Crystal record: Ta2InC (R3m)

Ta2InC was derived from Hf2GaC (R3m) by replacing Ga by In, then replacing Hf by Ta.

Method
We optimised the atoms and lattice with plane-wave r2SCAN in our DFT code, keeping the symmetry. We then ran RPA@r2SCAN (VASP) on the result. For comparison we relaxed it with the hybrid HSE06 (our DFT code).

Computing times, on virtual CPUs of a shared Intel Xeon server
Method | k-points | One run
r2SCAN (our DFT code) | 13×13×13 | 3.4 min on 1 CPU
mBEEF (VASP) | 13×13×13 | not given
r2SCAN+rVV10 (our DFT code) | 13×13×13 | 3.8 min on 1 CPU
HSE06 (our DFT code) | 11×11×11 | 2.3 min on 8 CPUs
RPA@r2SCAN (VASP) | n/a | not given
One run is the wall time to compute the 4-atom cell from scratch, at fixed geometry with those k-points, plus any analysis of its bands, orbitals and charges, which differs between methods. The RPA's time for a cell covers about twenty starts of its program, on the primitive cell and several k-meshes, which count as one run.

The formation energy's elemental references include diamond-cubic C. The RPA's numerical error is about 5 meV per atom in a crystal with a clear gap and 15 in one without, or at times three times that, so it doesn't resolve smaller differences. The Fermi velocity is from interpolated bands, which at times puts it 10 to 20% too low. HSE06 tends to make a metal's bands too wide and its moments too large, so a GGA is often nearer to measurement. The density of states is a broadened average over interpolated bands, and can be 20% or more from the value at the Fermi level itself.

Structure
{"space_group": "R3m (No. 160, hexagonal axes)", "abc_angstrom": [3.128, 3.128, 21.88], "angles": [90, 90, 120], "sites": [["C", "3a", 0, 0, 0.6088], ["In", "3a", 0, 0, 0.4414], ["Ta", "3a", 0, 0, 0.9982], ["Ta", "3a", 0, 0, 0.2192]]}

Properties
Property | Method and value
Formation energy (eV/atom) | r2SCAN gives −0.487, HSE06 gives −0.521, RPA@r2SCAN gives −0.480
Volume per atom (Å³) | r2SCAN gives 15.45, HSE06 gives 15.39
Density of states at E_F (states/eV per atom) | r2SCAN gives 0.38, HSE06 gives 0.33
Highest phonon at Γ (cm⁻¹) | r2SCAN gives 651, HSE06 gives 674
Mean Fermi velocity (10⁵ m/s) | r2SCAN gives 5.2, HSE06 gives 6.0

It has no band gap in r2SCAN, and the states at the Fermi level are mainly Ta d. It has none in HSE06 either.

Stability
At 0 K, r2SCAN finds no imaginary vibration at the zone centre.